Relaxed structures: Zr2NbN3

In Zr2NbN3, every Zr atom was replaced by Ti, Mo or Hf. Each began in the structure of Zr2NbN3, and the atoms and the lattice relaxed within its symmetry.

Hf2NbN3 (P-3m1), relaxed in PBEsol (GPAW) (doubtful):
{"group": "P-3m1", "cell": {"a": 3.163, "c": 7.697}, "sites": [["Hf", "2d", "1/3", "2/3", 0.3273], ["N", "1b", 0, 0, 0.5], ["N", "2d", "1/3", "2/3", 0.8348], ["Nb", "1a", 0, 0, 0]]}

Ti2NbN3 (P-3m1), held on the lattice of Zr2NbN3, relaxed in PBEsol (GPAW):
{"group": "P-3m1", "cell": {"a": 3.177, "c": 7.734}, "sites": [["N", "1b", 0, 0, 0.5], ["N", "2d", "1/3", "2/3", 0.8265], ["Nb", "1a", 0, 0, 0], ["Ti", "2d", "1/3", "2/3", 0.3346]]}
